Relaxed structures: La2PdCuGe2

Films of La2PdCuGe2 with (11-20) faces were cut to different thicknesses. Each has the bulk's composition, and bare surfaces. The in-plane lattice was held at the bulk's, and all atoms relaxed.

La2PdCuGe2 (P-6m2), relaxed in r2SCAN+SOC:
{"group": "P-6m2", "cell": {"a": 4.312, "c": 8.45}, "sites": [["Cu", "1f", "2/3", "1/3", 0.5], ["Ge", "1d", "1/3", "2/3", 0.5], ["Ge", "1e", "2/3", "1/3", 0], ["La", "2g", 0, 0, 0.2493], ["Pd", "1c", "1/3", "2/3", 0]]}

The (11-20) surface of La2PdCuGe2 (P-6m2), 4.3 Å film, relaxed in r2SCAN:
12
Lattice="8.4513 0 0 0 7.469 0 0 0 15.141" pbc="T T F"
Ge 0 6.05 6.306
Pd 0 1.094 6.628
Ge 4.226 1.399 6.615
Cu 4.226 6.501 6.595
La 2.036 3.682 6.721
La 6.416 3.682 6.721
La 2.036 7.416 8.42
La 6.416 7.416 8.42
Cu 4.226 2.766 8.546
Pd 0 4.828 8.513
Ge 4.226 5.133 8.526
Ge 0 2.315 8.835

The (11-20) surface of La2PdCuGe2 (P-6m2), 4.3 Å film, relaxed in PBEsol:
12
Lattice="8.2633 0 0 0 7.4168 0 0 0 15.141" pbc="T T F"
Ge 0 6.042 6.268
Pd 0 1.126 6.644
Ge 4.132 1.359 6.581
Cu 4.132 6.41 6.611
La 1.977 3.656 6.728
La 6.286 3.656 6.728
La 1.977 7.365 8.413
La 6.286 7.365 8.413
Cu 4.132 2.702 8.53
Pd 0 4.835 8.497
Ge 4.132 5.067 8.56
Ge 0 2.334 8.873

The (11-20) surface of La2PdCuGe2 (P-6m2), 6.4 Å film, relaxed in r2SCAN:
18
Lattice="8.4513 0 0 0 7.469 0 0 0 17.282" pbc="T T F"
Ge 0 6.045 6.321
Ge 4.226 1.384 6.495
La 2.066 3.635 6.583
La 6.385 3.635 6.583
Pd 0 1.075 6.663
Cu 4.226 6.516 6.866
La 2.004 0.05 8.641
La 6.448 0.05 8.641
Cu 4.226 2.461 8.641
Ge 0 2.629 8.641
Ge 4.226 4.865 8.641
Pd 0 5.114 8.641
Cu 4.226 6.516 10.416
Pd 0 1.075 10.619
La 2.066 3.635 10.699
La 6.385 3.635 10.699
Ge 4.226 1.384 10.787
Ge 0 6.045 10.961

The (11-20) surface of La2PdCuGe2 (P-6m2), 6.4 Å film, relaxed in PBEsol:
18
Lattice="8.2633 0 0 0 7.4168 0 0 0 17.282" pbc="T T F"
Ge 0 6.03 6.32
Ge 4.132 1.355 6.477
La 2.022 3.619 6.6
La 6.241 3.619 6.6
Pd 0 1.094 6.666
Cu 4.132 6.437 6.855
La 1.964 0.049 8.641
La 6.299 0.049 8.641
Cu 4.132 2.412 8.641
Ge 0 2.615 8.641
Ge 4.132 4.812 8.641
Pd 0 5.089 8.641
Cu 4.132 6.437 10.427
Pd 0 1.094 10.616
La 2.022 3.619 10.682
La 6.241 3.619 10.682
Ge 4.132 1.355 10.805
Ge 0 6.03 10.962

The (11-20) surface of La2PdCuGe2 (P-6m2), 8.6 Å film, relaxed in r2SCAN:
24
Lattice="8.4513 0 0 0 7.469 0 0 0 19.423" pbc="T T F"
Ge 0 6.043 6.252
Pd 0 1.051 6.621
Ge 4.226 1.414 6.559
La 2.066 3.663 6.621
La 6.386 3.663 6.621
Cu 4.226 6.504 6.759
La 2.049 0.021 8.559
La 6.403 0.021 8.559
Ge 4.226 4.926 8.586
Pd 0 5.039 8.573
Ge 0 2.519 8.655
Cu 4.226 2.481 8.761
Cu 4.226 6.216 10.662
Ge 4.226 1.192 10.837
Pd 0 1.305 10.85
Ge 0 6.254 10.768
La 2.049 3.755 10.864
La 6.403 3.755 10.864
Cu 4.226 2.769 12.664
Pd 0 4.785 12.802
La 2.066 7.398 12.802
La 6.386 7.398 12.802
Ge 4.226 5.148 12.864
Ge 0 2.308 13.171

The (11-20) surface of La2PdCuGe2 (P-6m2), 8.6 Å film, relaxed in PBEsol:
24
Lattice="8.2633 0 0 0 7.4168 0 0 0 19.423" pbc="T T F"
Ge 0 6.033 6.252
Ge 4.132 1.379 6.533
Pd 0 1.078 6.636
La 2.013 3.641 6.647
La 6.25 3.641 6.647
Cu 4.132 6.43 6.773
La 2.004 0.018 8.579
La 6.259 0.018 8.579
Ge 4.132 4.881 8.61
Pd 0 5.008 8.565
Ge 0 2.504 8.677
Cu 4.132 2.452 8.743
Ge 0 6.212 10.746
Cu 4.132 6.16 10.68
Ge 4.132 1.173 10.813
La 2.004 3.727 10.844
La 6.259 3.727 10.844
Pd 0 1.3 10.858
Cu 4.132 2.722 12.65
Pd 0 4.786 12.787
La 2.013 7.35 12.776
La 6.25 7.35 12.776
Ge 4.132 5.087 12.89
Ge 0 2.324 13.171

The (11-20) surface of La2PdCuGe2 (P-6m2), 8.6 Å film, relaxed in r2SCAN+SOC:
24
Lattice="8.4487 0 0 0 7.4692 0 0 0 19.423" pbc="T T F"
Ge 0 6.044 6.253
Pd 0 1.05 6.622
Ge 4.224 1.413 6.559
La 2.064 3.664 6.621
La 6.384 3.664 6.621
Cu 4.224 6.504 6.76
La 2.048 0.021 8.56
La 6.401 0.021 8.56
Ge 4.224 4.925 8.586
Pd 0 5.039 8.575
Ge 0 2.519 8.655
Cu 4.224 2.481 8.762
Cu 4.224 6.215 10.661
Ge 4.224 1.191 10.837
Pd 0 1.305 10.848
Ge 0 6.254 10.768
La 2.048 3.755 10.863
La 6.401 3.755 10.863
Cu 4.224 2.77 12.662
Pd 0 4.785 12.801
La 2.064 7.399 12.802
La 6.384 7.399 12.802
Ge 4.224 5.148 12.864
Ge 0 2.309 13.17
